Relaxed structures from a DFT study of Be on C's site in SiC (F-43m); Be relaxed off the site, like an interstitial beside a vacancy

They can include metastable forms, forms that only their symmetry keeps from distorting, and reference structures, such as a clean host or a free molecule. Many lattices were held, and may come from another functional.

A supercell with the defect (1 Be, 31 C and 32 Si atoms, charge +4), relaxed in r2SCAN:
64
Lattice="0 8.7081 0 -8.7081 0 0 0 0 8.7081" pbc="T T T"
C -3.251 1.08 1.081
C -5.474 3.235 1.135
C -1.091 3.268 1.07
C -3.274 5.434 1.093
C -7.629 5.458 1.081
C -5.441 7.618 1.07
C -1.091 7.618 1.101
Be -6.539 2.17 2.171
Si -4.236 2.178 2.18
Si -2.181 4.372 2.189
Si -6.53 4.473 2.18
Si -4.336 6.527 2.189
Si -0.008 6.523 2.176
Si -2.186 8.701 2.176
Si -0.156 2.265 2.266
Si -6.444 8.552 2.266
C -5.474 1.133 3.236
C -7.575 3.235 3.236
C -1.091 1.068 3.269
C -3.251 3.275 3.277
C -1.082 5.44 3.262
C -5.433 5.458 3.277
C -7.64 7.618 3.269
C -3.269 7.627 3.262
Si -2.181 2.187 4.374
Si -4.347 4.362 4.363
Si -0.021 4.368 4.369
Si -6.521 6.527 4.374
Si -2.181 6.528 4.359
Si -4.341 8.687 4.369
Si -0.004 8.704 4.37
Si -6.531 2.178 4.474
C -3.274 1.091 5.436
C -1.082 3.26 5.441
C -7.617 5.434 5.436
C -3.266 5.442 5.444
C -5.449 7.627 5.441
C -1.091 7.618 5.439
C -7.629 1.08 5.459
C -5.433 3.275 5.459
Si -4.336 2.187 6.529
Si -0.008 2.175 6.524
Si -6.521 4.372 6.529
Si -2.181 4.357 6.529
Si -4.351 6.528 6.529
Si -0.024 6.51 6.512
Si -6.534 8.701 6.524
Si -2.198 8.685 6.512
C -5.441 1.068 7.619
C -1.091 1.099 7.619
C -7.64 3.268 7.619
C -3.269 3.26 7.628
C -5.449 5.44 7.628
C -1.091 5.438 7.62
C -7.61 7.618 7.619
C -3.271 7.618 7.62
Si -6.444 2.265 8.554
Si -0.155 8.554 8.555
Si -2.186 2.175 8.702
Si -4.341 4.368 8.689
Si -0.004 4.369 8.706
Si -6.534 6.523 8.702
Si -2.198 6.51 8.687
Si -4.34 8.705 8.706

A supercell with the defect (1 Be, 107 C and 108 Si atoms, charge +4), relaxed in r2SCAN:
216
Lattice="0 13.0622 0 -13.0622 0 0 0 0 13.0622" pbc="T T T"
C -7.601 1.08 1.08
C -3.269 1.087 1.087
C -9.83 3.232 1.134
C -5.44 3.267 1.088
C -1.093 3.269 1.068
C -7.626 5.436 1.096
C -3.266 5.444 1.084
C -11.982 5.462 1.08
C -9.796 7.622 1.088
C -5.445 7.617 1.088
C -1.092 7.622 1.087
C -11.975 9.793 1.087
C -7.618 9.796 1.084
C -3.269 9.794 1.092
C -9.794 11.97 1.068
C -5.44 11.97 1.087
C -1.088 11.974 1.101
Be -10.897 2.165 2.169
Si -8.58 2.179 2.179
Si -4.359 2.178 2.178
Si -6.511 4.366 2.176
Si -2.204 4.376 2.19
Si -10.883 4.482 2.179
Si -4.355 6.537 2.18
Si -8.696 6.551 2.176
Si -0.01 6.553 2.18
Si -10.884 8.703 2.178
Si -6.526 8.707 2.18
Si -2.182 8.705 2.179
Si -8.686 10.858 2.19
Si -4.357 10.881 2.179
Si -0.006 10.855 2.174
Si -6.509 13.052 2.18
Si -2.208 13.056 2.174
Si -0.162 2.27 2.269
Si -10.792 12.9 2.269
C -9.827 1.133 3.235
C -11.929 3.235 3.235
C -5.44 1.088 3.267
C -1.093 1.068 3.268
C -7.603 3.277 3.276
C -3.266 3.265 3.265
C -5.44 5.446 3.267
C -1.081 5.437 3.261
C -9.785 5.459 3.276
C -11.974 7.622 3.267
C -7.616 7.622 3.267
C -3.264 7.619 3.265
C -9.798 9.796 3.265
C -5.444 9.798 3.265
C -1.09 9.797 3.265
C -11.994 11.97 3.268
C -7.625 11.981 3.261
C -3.266 11.972 3.265
Si -6.511 2.177 4.365
Si -2.204 2.189 4.376
Si -8.697 4.365 4.365
Si -4.357 4.361 4.361
Si -0.024 4.381 4.382
Si -6.527 6.536 4.358
Si -2.183 6.537 4.362
Si -10.885 6.551 4.365
Si -8.702 8.705 4.361
Si -4.355 8.708 4.358
Si -0.004 8.707 4.358
Si -10.874 10.859 4.376
Si -6.525 10.88 4.362
Si -2.181 10.881 4.357
Si -8.681 13.038 4.382
Si -4.355 13.058 4.358
Si -0.007 13.055 4.379
Si -10.883 2.179 4.483
C -7.626 1.097 5.437
C -3.266 1.085 5.444
C -5.44 3.267 5.446
C -1.081 3.26 5.437
C -11.965 5.437 5.437
C -7.618 5.444 5.444
C -3.264 5.442 5.442
C -9.795 7.623 5.446
C -5.442 7.62 5.443
C -1.088 7.619 5.441
C -11.977 9.796 5.444
C -7.62 9.798 5.442
C -3.265 9.797 5.442
C -9.802 11.981 5.437
C -5.444 11.974 5.441
C -1.089 11.973 5.443
C -11.983 1.079 5.462
C -9.785 3.277 5.459
Si -4.355 2.179 6.536
Si -6.527 4.358 6.535
Si -2.183 4.361 6.537
Si -8.704 6.536 6.535
Si -4.355 6.534 6.534
Si -0.007 6.535 6.535
Si -10.883 8.708 6.536
Si -6.529 8.707 6.534
Si -2.182 8.707 6.532
Si -8.701 10.879 6.537
Si -4.356 10.881 6.532
Si -0.004 10.881 6.536
Si -6.527 13.055 6.535
Si -2.182 13.059 6.536
Si -8.697 2.177 6.551
Si -0.01 2.18 6.553
Si -10.885 4.366 6.551
Si -10.882 13.052 6.553
C -9.796 1.088 7.622
C -5.445 1.09 7.617
C -1.093 1.087 7.622
C -11.974 3.267 7.622
C -7.616 3.267 7.623
C -3.264 3.265 7.619
C -9.795 5.446 7.623
C -5.442 5.443 7.62
C -1.088 5.441 7.619
C -11.972 7.617 7.617
C -7.619 7.62 7.62
C -3.266 7.619 7.619
C -9.798 9.798 7.619
C -5.444 9.796 7.619
C -1.09 9.794 7.618
C -11.975 11.97 7.622
C -7.621 11.974 7.619
C -3.268 11.972 7.618
Si -10.884 2.178 8.703
Si -6.526 2.18 8.707
Si -2.181 2.179 8.705
Si -8.701 4.361 8.705
Si -4.354 4.358 8.708
Si -0.004 4.358 8.707
Si -10.883 6.536 8.707
Si -6.528 6.534 8.707
Si -2.181 6.532 8.706
Si -8.704 8.708 8.708
Si -4.357 8.705 8.705
Si -0.006 8.703 8.703
Si -10.883 10.881 8.705
Si -6.531 10.881 8.706
Si -2.186 10.876 8.699
Si -8.704 13.058 8.707
Si -4.359 13.056 8.703
Si -0.004 13.058 8.701
C -11.975 1.087 9.793
C -7.618 1.085 9.796
C -3.269 1.092 9.794
C -9.797 3.265 9.797
C -5.444 3.265 9.798
C -1.09 3.265 9.797
C -11.977 5.444 9.796
C -7.62 5.442 9.798
C -3.265 5.441 9.797
C -9.797 7.619 9.798
C -5.444 7.619 9.797
C -1.09 7.617 9.795
C -11.97 9.794 9.794
C -7.621 9.797 9.797
C -3.268 9.795 9.795
C -9.797 11.972 9.797
C -5.445 11.973 9.795
C -1.091 11.971 9.793
Si -8.686 2.19 10.858
Si -4.357 2.179 10.881
Si -0.006 2.175 10.854
Si -10.873 4.376 10.858
Si -6.525 4.362 10.879
Si -2.181 4.358 10.881
Si -8.7 6.537 10.879
Si -4.356 6.532 10.881
Si -0.003 6.536 10.88
Si -10.883 8.705 10.881
Si -6.53 8.707 10.881
Si -2.186 8.699 10.876
Si -8.705 10.881 10.881
Si -4.363 10.876 10.876
Si -0.022 10.855 10.855
Si -2.207 13.04 10.855
Si -10.888 13.057 10.854
Si -6.526 13.059 10.88
C -9.795 1.068 11.97
C -5.44 1.087 11.97
C -1.088 1.102 11.974
C -11.994 3.268 11.97
C -7.626 3.26 11.981
C -3.265 3.265 11.972
C -9.802 5.436 11.981
C -5.444 5.441 11.975
C -1.089 5.443 11.973
C -11.975 7.622 11.97
C -7.621 7.619 11.975
C -3.268 7.618 11.973
C -9.797 9.797 11.972
C -5.445 9.795 11.973
C -1.091 9.793 11.972
C -11.961 11.974 11.974
C -7.619 11.973 11.973
C -3.27 11.971 11.972
Si -10.792 2.271 12.898
Si -0.158 12.904 12.903
Si -8.681 4.382 13.038
Si -2.207 10.855 13.041
Si -6.509 2.18 13.052
Si -2.208 2.175 13.056
Si -4.355 4.358 13.058
Si -0.007 4.379 13.055
Si -6.528 6.534 13.055
Si -2.181 6.537 13.058
Si -10.882 6.553 13.052
Si -8.704 8.707 13.058
Si -4.359 8.703 13.056
Si -0.004 8.701 13.058
Si -10.888 10.854 13.056
Si -6.526 10.881 13.058
Si -8.683 13.056 13.055
Si -4.361 13.058 13.058

A supercell with the defect (1 Be, 31 C and 32 Si atoms, charge +4), relaxed in HSE06 with r2SCAN's correction to the forces for the k-mesh:
64
Lattice="0 8.6873 0 -8.6873 0 0 0 0 8.6873" pbc="T T T"
C -3.243 1.076 1.077
C -5.461 3.226 1.132
C -1.088 3.258 1.066
C -7.612 5.444 1.077
C -3.267 5.42 1.09
C -5.43 7.599 1.066
C -1.089 7.598 1.098
Be -6.519 2.168 2.17
Si -4.223 2.174 2.172
Si -2.174 4.362 2.18
Si -6.513 4.464 2.172
Si -4.325 6.513 2.18
Si -0.007 6.508 2.169
Si -2.18 8.68 2.169
Si -0.154 2.26 2.259
Si -6.427 8.534 2.259
C -5.462 1.13 3.227
C -7.557 3.225 3.227
C -1.089 1.064 3.261
C -3.243 3.267 3.269
C -5.421 5.445 3.269
C -1.08 5.425 3.253
C -7.623 7.599 3.261
C -3.262 7.608 3.253
Si -2.174 6.513 4.346
Si -2.175 2.182 4.361
Si -4.335 4.353 4.351
Si -0.018 4.357 4.355
Si -6.505 6.513 4.361
Si -4.331 8.669 4.355
Si -0.003 8.684 4.358
Si -6.513 2.174 4.462
C -7.612 1.076 5.446
C -3.267 1.088 5.422
C -5.42 3.267 5.446
C -1.079 3.251 5.427
C -7.599 5.42 5.422
C -3.259 5.429 5.43
C -5.436 7.608 5.427
C -1.089 7.599 5.426
Si -4.325 2.182 6.511
Si -0.007 2.17 6.506
Si -2.174 4.347 6.511
Si -6.505 4.363 6.511
Si -4.34 6.513 6.511
Si -0.021 6.495 6.493
Si -6.517 8.681 6.506
Si -2.192 8.666 6.493
C -5.429 1.064 7.601
C -1.088 1.096 7.601
C -7.623 3.259 7.601
C -3.262 3.251 7.61
C -5.436 5.425 7.61
C -1.089 5.424 7.601
C -7.592 7.599 7.601
C -3.263 7.599 7.601
Si -6.425 2.263 8.531
Si -0.158 8.529 8.528
Si -2.179 2.17 8.679
Si -4.33 4.357 8.667
Si -0.003 4.359 8.682
Si -6.517 6.508 8.679
Si -2.193 6.495 8.664
Si -4.328 8.684 8.682

A supercell with the defect (1 Be, 31 C and 32 Si atoms, charge +4), relaxed in PBEsol with r2SCAN's correction to the forces for the k-mesh:
64
Lattice="0 8.7165 0 -8.7165 0 0 0 0 8.7165" pbc="T T T"
C -3.253 1.078 1.08
C -5.48 3.236 1.136
C -1.094 3.271 1.067
C -3.278 5.438 1.093
C -7.638 5.463 1.08
C -5.445 7.623 1.067
C -1.093 7.624 1.103
Be -6.541 2.176 2.179
Si -4.237 2.181 2.179
Si -2.182 4.377 2.188
Si -6.536 4.48 2.179
Si -4.34 6.535 2.188
Si -0.008 6.529 2.176
Si -2.187 8.708 2.176
Si -0.154 2.264 2.262
Si -6.453 8.562 2.262
C -5.48 1.134 3.238
C -7.583 3.237 3.238
C -1.094 1.066 3.273
C -3.254 3.278 3.28
C -1.084 5.443 3.264
C -5.438 5.463 3.28
C -7.651 7.623 3.273
C -3.273 7.633 3.264
Si -2.182 2.189 4.375
Si -4.349 4.367 4.365
Si -0.019 4.37 4.368
Si -6.527 6.535 4.375
Si -2.182 6.535 4.361
Si -4.347 8.698 4.368
Si -0.004 8.713 4.373
Si -6.536 2.18 4.478
C -3.278 1.091 5.44
C -1.084 3.263 5.445
C -7.625 5.438 5.44
C -3.27 5.447 5.449
C -5.454 7.633 5.445
C -1.093 7.624 5.445
C -7.639 1.078 5.465
C -5.438 3.278 5.464
Si -4.34 2.19 6.533
Si -0.008 2.178 6.527
Si -6.527 4.377 6.533
Si -2.182 4.362 6.533
Si -4.354 6.535 6.533
Si -0.022 6.519 6.517
Si -6.538 8.708 6.527
Si -2.198 8.694 6.517
C -5.446 1.066 7.625
C -1.093 1.101 7.626
C -7.651 3.271 7.625
C -3.273 3.263 7.634
C -5.454 5.443 7.634
C -1.092 5.443 7.626
C -7.616 7.624 7.626
C -3.274 7.624 7.626
Si -6.453 2.263 8.561
Si -0.144 8.572 8.571
Si -2.187 2.178 8.706
Si -4.347 4.37 8.696
Si -0.004 4.376 8.711
Si -6.538 6.529 8.706
Si -2.198 6.519 8.693
Si -4.341 8.713 8.711
